Relaxed structures: Mo2IrRh

One point defect at a time was put into Mo2IrRh: Rh vacancy; Mo-on-Rh antisite. The perfect cell has 32 atoms. Its lattice was held, and the atoms relaxed.

A neutral Rh vacancy in Mo2IrRh (Pmm2), 32-atom cell, relaxed in r2SCAN:
{"group": "Imm2", "cell": {"a": 8.837, "b": 10.989, "c": 9.626}, "sites": [["Ir", "4c", 0.249, 0, 0.9182], ["Ir", "4c", 0.2493, 0, 0.4236], ["Ir", "8e", 0.2493, 0.2502, 0.9218], ["Mo", "4d", 0, 0.123, 0.9973], ["Mo", "4d", 0, 0.1269, 0.5001], ["Mo", "4d", 0, 0.3745, 0.4989], ["Mo", "4d", 0, 0.3755, 0.0024], ["Mo", "8e", 0.2466, 0.1256, 0.6748], ["Mo", "8e", 0.2499, 0.1246, 0.1708], ["Rh", "2a", 0, 0, 0.2461], ["Rh", "2b", 0, 0.5, 0.248], ["Rh", "2b", 0, 0.5, 0.7479], ["Rh", "4d", 0, 0.2501, 0.246], ["Rh", "4d", 0, 0.2506, 0.7465]]}

A neutral Rh vacancy in Mo2IrRh (Pmm2), 32-atom cell, relaxed in PBEsol:
{"group": "Imm2", "cell": {"a": 8.794, "b": 10.94, "c": 9.571}, "sites": [["Ir", "4c", 0.2496, 0, 0.9186], ["Ir", "4c", 0.2496, 0, 0.4231], ["Ir", "8e", 0.2496, 0.2502, 0.9215], ["Mo", "4d", 0, 0.1231, 0.997], ["Mo", "4d", 0, 0.1258, 0.5005], ["Mo", "4d", 0, 0.3747, 0.4991], ["Mo", "4d", 0, 0.3752, 0.0022], ["Mo", "8e", 0.2466, 0.1251, 0.6747], ["Mo", "8e", 0.2498, 0.1248, 0.1708], ["Rh", "2a", 0, 0, 0.2464], ["Rh", "2b", 0, 0.5, 0.248], ["Rh", "2b", 0, 0.5, 0.7479], ["Rh", "4d", 0, 0.25, 0.2462], ["Rh", "4d", 0, 0.2507, 0.7468]]}

A neutral Rh vacancy in Mo2IrRh (Pmm2), 32-atom cell, relaxed in r2SCAN+SOC:
{"group": "Imm2", "cell": {"a": 8.836, "b": 10.991, "c": 9.629}, "sites": [["Ir", "4c", 0.2491, 0, 0.9181], ["Ir", "4c", 0.2493, 0, 0.4234], ["Ir", "8e", 0.2494, 0.2502, 0.9216], ["Mo", "4d", 0, 0.1229, 0.9973], ["Mo", "4d", 0, 0.1269, 0.5002], ["Mo", "4d", 0, 0.3745, 0.4991], ["Mo", "4d", 0, 0.3755, 0.0025], ["Mo", "8e", 0.2464, 0.1256, 0.6748], ["Mo", "8e", 0.2498, 0.1246, 0.1707], ["Rh", "2a", 0, 0, 0.2463], ["Rh", "2b", 0, 0.5, 0.2481], ["Rh", "2b", 0, 0.5, 0.7481], ["Rh", "4d", 0, 0.2501, 0.246], ["Rh", "4d", 0, 0.2507, 0.7467]]}

A neutral Mo-on-Rh antisite in Mo2IrRh (Pmm2), 32-atom cell, relaxed in r2SCAN:
{"group": "Imm2", "cell": {"a": 8.837, "b": 10.989, "c": 9.626}, "sites": [["Ir", "4c", 0.249, 0.5, 0.4238], ["Ir", "4c", 0.25, 0, 0.4218], ["Ir", "8e", 0.2495, 0.2494, 0.9224], ["Mo", "2a", 0, 0, 0.7363], ["Mo", "4d", 0, 0.1233, 0.4978], ["Mo", "4d", 0, 0.1262, 0.0006], ["Mo", "4d", 0, 0.374, 0.0006], ["Mo", "4d", 0, 0.3751, 0.5009], ["Mo", "8e", 0.2475, 0.3766, 0.1705], ["Mo", "8e", 0.2479, 0.3755, 0.6719], ["Rh", "2a", 0, 0, 0.2463], ["Rh", "2b", 0, 0.5, 0.2492], ["Rh", "2b", 0, 0.5, 0.7479], ["Rh", "4d", 0, 0.2489, 0.2477], ["Rh", "4d", 0, 0.2533, 0.7496]]}

A neutral Mo-on-Rh antisite in Mo2IrRh (Pmm2), 32-atom cell, relaxed in PBEsol:
{"group": "Imm2", "cell": {"a": 8.794, "b": 10.94, "c": 9.571}, "sites": [["Ir", "4c", 0.2487, 0.5, 0.4235], ["Ir", "4c", 0.2498, 0.5, 0.9216], ["Ir", "8e", 0.2495, 0.2494, 0.9221], ["Mo", "2a", 0, 0, 0.7392], ["Mo", "4d", 0, 0.1235, 0.4981], ["Mo", "4d", 0, 0.1261, 0.0006], ["Mo", "4d", 0, 0.3744, 0.0004], ["Mo", "4d", 0, 0.3747, 0.5008], ["Mo", "8e", 0.2479, 0.3764, 0.1703], ["Mo", "8e", 0.2483, 0.3754, 0.6719], ["Rh", "2a", 0, 0, 0.2468], ["Rh", "2b", 0, 0.5, 0.2491], ["Rh", "2b", 0, 0.5, 0.7477], ["Rh", "4d", 0, 0.2491, 0.248], ["Rh", "4d", 0, 0.253, 0.7494]]}

A neutral Mo-on-Rh antisite in Mo2IrRh (Pmm2), 32-atom cell, relaxed in r2SCAN+SOC:
{"group": "Imm2", "cell": {"a": 8.836, "b": 10.991, "c": 9.629}, "sites": [["Ir", "4c", 0.249, 0.5, 0.4237], ["Ir", "4c", 0.25, 0, 0.4217], ["Ir", "8e", 0.2495, 0.2494, 0.9222], ["Mo", "2a", 0, 0, 0.7369], ["Mo", "4d", 0, 0.1233, 0.498], ["Mo", "4d", 0, 0.1262, 0.0007], ["Mo", "4d", 0, 0.3741, 0.0007], ["Mo", "4d", 0, 0.3751, 0.501], ["Mo", "8e", 0.2475, 0.3766, 0.1704], ["Mo", "8e", 0.248, 0.3756, 0.6719], ["Rh", "2a", 0, 0, 0.2464], ["Rh", "2b", 0, 0.5, 0.2492], ["Rh", "2b", 0, 0.5, 0.7479], ["Rh", "4d", 0, 0.249, 0.2479], ["Rh", "4d", 0, 0.2532, 0.7496]]}
